Relaxed structures: NbMoS4

One point defect at a time was put into NbMoS4: Mo vacancy; O interstitial; H interstitial. The perfect cell has 24 atoms. Its lattice was held, and the atoms relaxed.

A neutral O interstitial in NbMoS4 (P-6m2), 24-atom cell, relaxed in PBE+D3(BJ) (VASP):
25
Lattice="6.4495 0 0 -3.2248 5.5854 0 0 0 11.9622" pbc="T T T"
O -1.845 4.714 0.899
S -0.07 1.712 1.452
S 3.114 1.852 1.478
S 1.643 4.679 1.452
S -1.038 4.249 2.403
S 1.54 0.898 4.415
S 4.765 0.898 4.403
S 3.152 3.691 4.415
S -0.042 3.673 4.46
Mo 3.156 1.827 5.949
Mo -0.072 1.808 5.958
Mo -1.684 4.621 5.956
Mo 1.558 4.632 5.958
S 1.545 0.895 7.493
S 4.763 0.899 7.499
S -0.063 3.685 7.485
S 3.158 3.688 7.493
S 3.116 1.85 10.181
S -1.73 4.648 10.194
S -0.119 1.899 10.296
S 1.456 4.628 10.296
Nb 4.698 0.937 11.85
Nb 1.542 0.957 11.767
Nb 3.102 3.66 11.767
Nb -0.174 3.75 11.95

A neutral H interstitial in NbMoS4 (P-6m2), 24-atom cell, relaxed in PBE+D3(BJ) (VASP):
{"group": "P-6m2", "cell": {"a": 6.45, "c": 11.962}, "sites": [["H", "1f", "2/3", "1/3", 0.5], ["Mo", "1c", "1/3", "2/3", 0], ["Mo", "3j", 0.3333, 0.1667, 0], ["Nb", "1b", 0, 0, 0.5], ["Nb", "3k", 0.5022, 0.0044, 0.5], ["S", "2g", 0, 0, 0.1284], ["S", "2h", "1/3", "2/3", 0.3682], ["S", "6n", 0.3282, 0.1641, 0.365], ["S", "6n", 0.5, 0, 0.1285]]}
